Relaxed structures: Fe11Si5

In Fe11Si5, one Fe atom in 22 (next to 8 Fe) was replaced by Ga, Cd or Pb. All runs used one cell of 32 atoms, in which the atoms and the lattice relaxed.

Ga substituting for Fe (next to 8 Fe) in Fe11Si5 (Pm-3m), 1 in 22, spin-polarized, relaxed in r2SCAN:
{"group": "I4/mmm", "cell": {"a": 7.818, "c": 11.056}, "sites": [["Fe", "2a", 0, 0, 0], ["Fe", "8f", 0.25, 0.25, 0.25], ["Fe", "16n", 0, 0.2532, 0.1246], ["Fe", "16n", 0, 0.2537, 0.3768], ["Ga", "2b", 0, 0, 0.5], ["Si", "4c", 0, 0.5, 0], ["Si", "4d", 0, 0.5, 0.25], ["Si", "4e", 0, 0, 0.2488], ["Si", "8h", 0.248, 0.248, 0]]}

Ga substituting for Fe (next to 8 Fe) in Fe11Si5 (Pm-3m), 1 in 22, spin-polarized, relaxed in PBEsol:
{"group": "I4/mmm", "cell": {"a": 7.795, "c": 11.001}, "sites": [["Fe", "2a", 0, 0, 0], ["Fe", "8f", 0.25, 0.25, 0.25], ["Fe", "16n", 0, 0.2522, 0.1242], ["Fe", "16n", 0, 0.2547, 0.3757], ["Ga", "2b", 0, 0, 0.5], ["Si", "4c", 0, 0.5, 0], ["Si", "4d", 0, 0.5, 0.25], ["Si", "4e", 0, 0, 0.2484], ["Si", "8h", 0.248, 0.248, 0]]}

Cd substituting for Fe (next to 8 Fe) in Fe11Si5 (Pm-3m), 1 in 22, spin-polarized, relaxed in r2SCAN:
{"group": "I4/mmm", "cell": {"a": 8.126, "c": 11.012}, "sites": [["Cd", "2b", 0, 0, 0.5], ["Fe", "2a", 0, 0, 0], ["Fe", "8f", 0.25, 0.25, 0.25], ["Fe", "16n", 0, 0.2557, 0.1253], ["Fe", "16n", 0, 0.2617, 0.3792], ["Si", "4c", 0, 0.5, 0], ["Si", "4d", 0, 0.5, 0.25], ["Si", "4e", 0, 0, 0.2432], ["Si", "8h", 0.2394, 0.2394, 0]]}

Cd substituting for Fe (next to 8 Fe) in Fe11Si5 (Pm-3m), 1 in 22, spin-polarized, relaxed in PBEsol:
{"group": "I4/mmm", "cell": {"a": 7.854, "c": 11.026}, "sites": [["Cd", "2b", 0, 0, 0.5], ["Fe", "2a", 0, 0, 0], ["Fe", "8f", 0.25, 0.25, 0.25], ["Fe", "16n", 0, 0.2508, 0.1241], ["Fe", "16n", 0, 0.2634, 0.3727], ["Si", "4c", 0, 0.5, 0], ["Si", "4d", 0, 0.5, 0.25], ["Si", "4e", 0, 0, 0.2472], ["Si", "8h", 0.2468, 0.2468, 0]]}

Pb substituting for Fe (next to 8 Fe) in Fe11Si5 (Pm-3m), 1 in 22, spin-polarized, relaxed in r2SCAN:
{"group": "I4/mmm", "cell": {"a": 7.922, "c": 11.115}, "sites": [["Fe", "2a", 0, 0, 0], ["Fe", "8f", 0.25, 0.25, 0.25], ["Fe", "16n", 0, 0.2523, 0.125], ["Fe", "16n", 0, 0.2627, 0.3751], ["Pb", "2b", 0, 0, 0.5], ["Si", "4c", 0, 0.5, 0], ["Si", "4d", 0, 0.5, 0.25], ["Si", "4e", 0, 0, 0.2416], ["Si", "8h", 0.2413, 0.2413, 0]]}

Pb substituting for Fe (next to 8 Fe) in Fe11Si5 (Pm-3m), 1 in 22, spin-polarized, relaxed in PBEsol:
{"group": "I4/mmm", "cell": {"a": 7.894, "c": 11.059}, "sites": [["Fe", "2a", 0, 0, 0], ["Fe", "8f", 0.25, 0.25, 0.25], ["Fe", "16n", 0, 0.2514, 0.1245], ["Fe", "16n", 0, 0.2632, 0.3733], ["Pb", "2b", 0, 0, 0.5], ["Si", "4c", 0, 0.5, 0], ["Si", "4d", 0, 0.5, 0.25], ["Si", "4e", 0, 0, 0.2415], ["Si", "8h", 0.2418, 0.2418, 0]]}
